Crystal record: Ba2CoHgO4 (P2/m)

This crystal was modelled from BaZnO2 (R-3m) by making a 1 + 1 superlattice of Zn and Hg (10-10) planes (on the ordered crystal's own axes), then replacing Zn by Co.

Method
The geometry is from PBEsol (VASP, 520 eV cutoff) under symmetry constraints. Single-point runs followed with local-orbital LDA+U (SIESTA; U = 3.5 eV on Co 3d). Values from the machine-learned potential PET-OMat-S follow a separate relaxation.

Computing times, on virtual CPUs of a shared AMD EPYC server
Method | k-points | One run
PBEsol (VASP) | 6×4×4 | not given
LDA+U (SIESTA) | 6×4×4 | 1.9 min on 4 CPUs
r2SCAN (GPAW) | 6×4×4 | not given
HSE06 (Quantum ESPRESSO) | 3×2×2 | not given
PET-OMat-S | n/a | under 1 s on 1 CPU
One run is the wall time to compute the 8-atom cell from scratch, at fixed geometry with those k-points, plus any analysis of its bands, orbitals and charges, which differs between methods.

Spin-orbit coupling is left out of the properties listed below, though the crystal holds Hg. The spins were started parallel, and another order may lie lower.

Properties
Band gap (eV): PBEsol gives 0.00, LDA+U gives 1.17
Formation energy (eV/atom): PBEsol gives −1.654
Spin moment per atom (μB): PBEsol gives 0.38, LDA+U gives 0.38
Volume per atom (Å³): PBEsol gives 22.37, PET-OMat-S gives 24.12
Bulk modulus (GPa): PBEsol gives 52
Harmonic-mean hole mass (m_e): LDA+U gives 1.27

It has no band gap in PBEsol. The hybrid M06 in the program VASP has no result, as it failed a test of convergence.

Stability
At 0 K, PBEsol finds no imaginary vibration at the zone centre, though PET-OMat-S finds it unstable against strain.

Structure
The crystal is monoclinic (P2/m). Its primitive cell in extended XYZ format, in Å:
8
Lattice="4.078 0 0 0 6.1518 -2.41 0 -0.0329 7.1464" pbc="T T T"
O 0 5.029 2.377
O 2.039 4.791 -1.243
O 0 1.09 2.36
O 2.039 1.328 5.98
Hg 0 3.059 2.368
Co 2.039 3.076 -1.205
Ba 0 0 0
Ba 2.039 -0.016 3.573

Ba has 6 O at 2.60 to 2.76 Å.